Relaxed structures: Ge2N2O

Films of Ge2N2O with (110) faces were cut to different thicknesses. Each has the bulk's composition, and bare surfaces. The in-plane lattice was held at the bulk's, and all atoms relaxed.

The (110) surface of Ge2N2O (Cmc21), 4.9 Å film, relaxed in PBEsol (GPAW):
10
Lattice="5.5107 0 0 0 5.1428 0 0 0 16.3066" pbc="T T F"
N 4.125 1.24 6.513
O 2.206 4.008 6.845
Ge 3.811 4.714 6.944
N 5.064 3.718 7.8
Ge 4.93 1.893 7.99
Ge 1.175 4.464 8.316
N 1.041 1.147 8.507
Ge 2.294 2.142 9.362
O 3.899 1.436 9.462
N 1.98 3.811 9.794

The (110) surface of Ge2N2O (Cmc21), 9.8 Å film, relaxed in PBEsol (GPAW):
20
Lattice="5.5107 0 0 0 5.1428 0 0 0 21.2239" pbc="T T F"
N 4.171 1.256 6.469
O 2.269 3.965 6.93
Ge 3.844 4.748 6.935
N 5.084 3.735 7.774
Ge 4.9 1.915 7.996
Ge 1.164 4.516 8.261
N 1.039 1.185 8.502
O 3.864 1.546 9.438
Ge 2.162 1.945 9.766
N 1.833 3.761 9.799
N 1.814 1.19 11.425
Ge 1.485 4.517 11.458
O 5.294 4.118 11.786
N 2.608 3.757 12.722
Ge 2.483 1.944 12.963
Ge 4.258 4.487 13.228
N 4.073 1.164 13.45
O 1.378 1.393 14.294
Ge 5.314 2.177 14.289
N 4.986 3.827 14.755

The (110) surface of Ge2N2O (Cmc21), 14.8 Å film, relaxed in PBEsol (GPAW):
30
Lattice="5.5107 0 0 0 5.1428 0 0 0 26.1412" pbc="T T F"
N 4.178 1.263 6.455
O 2.274 3.972 6.92
Ge 3.848 4.756 6.923
N 5.088 3.743 7.763
Ge 4.903 1.922 7.984
Ge 1.168 4.523 8.249
N 1.042 1.193 8.492
O 3.865 1.553 9.424
Ge 2.163 1.95 9.761
N 1.829 3.766 9.79
N 1.824 1.195 11.417
Ge 1.507 4.528 11.448
O 5.343 4.064 11.837
N 2.625 3.763 12.702
Ge 2.455 1.954 12.978
Ge 4.244 4.525 13.164
N 4.075 1.192 13.439
O 1.357 1.492 14.304
Ge 5.192 1.956 14.693
N 4.876 3.766 14.724
N 4.871 1.195 16.351
Ge 4.536 4.521 16.38
O 2.834 4.125 16.717
N 0.146 3.764 17.65
Ge 0.021 1.952 17.892
Ge 1.796 4.494 18.157
N 1.612 1.172 18.378
O 4.426 1.4 19.221
Ge 2.851 2.185 19.218
N 2.521 3.835 19.686

The (110) surface of Ge2N2O (Cmc21), 19.7 Å film, relaxed in PBEsol (GPAW):
40
Lattice="5.5107 0 0 0 5.1428 0 0 0 31.0586" pbc="T T F"
N 4.182 1.267 6.444
O 2.278 3.975 6.909
Ge 3.853 4.76 6.912
N 5.092 3.746 7.751
Ge 4.908 1.926 7.973
Ge 1.172 4.527 8.238
N 1.047 1.196 8.48
O 3.87 1.558 9.413
Ge 2.168 1.954 9.75
N 1.832 3.77 9.779
N 1.828 1.198 11.406
Ge 1.51 4.531 11.438
O 5.346 4.067 11.828
N 2.627 3.767 12.692
Ge 2.458 1.957 12.967
Ge 4.247 4.53 13.153
N 4.077 1.196 13.431
O 1.358 1.496 14.292
Ge 5.194 1.958 14.688
N 4.871 3.768 14.715
N 4.881 1.196 16.344
Ge 4.558 4.529 16.37
O 2.883 4.067 16.767
N 0.164 3.767 17.628
Ge 5.505 1.958 17.906
Ge 1.783 4.529 18.091
N 1.614 1.196 18.366
O 4.405 1.496 19.231
Ge 2.731 1.96 19.621
N 2.413 3.769 19.653
N 2.409 1.198 21.279
Ge 2.074 4.525 21.309
O 0.372 4.129 21.646
N 3.194 3.768 22.579
Ge 3.069 1.956 22.821
Ge 4.844 4.497 23.086
N 4.66 1.175 23.308
O 1.963 1.404 24.149
Ge 0.389 2.189 24.147
N 0.059 3.838 24.614
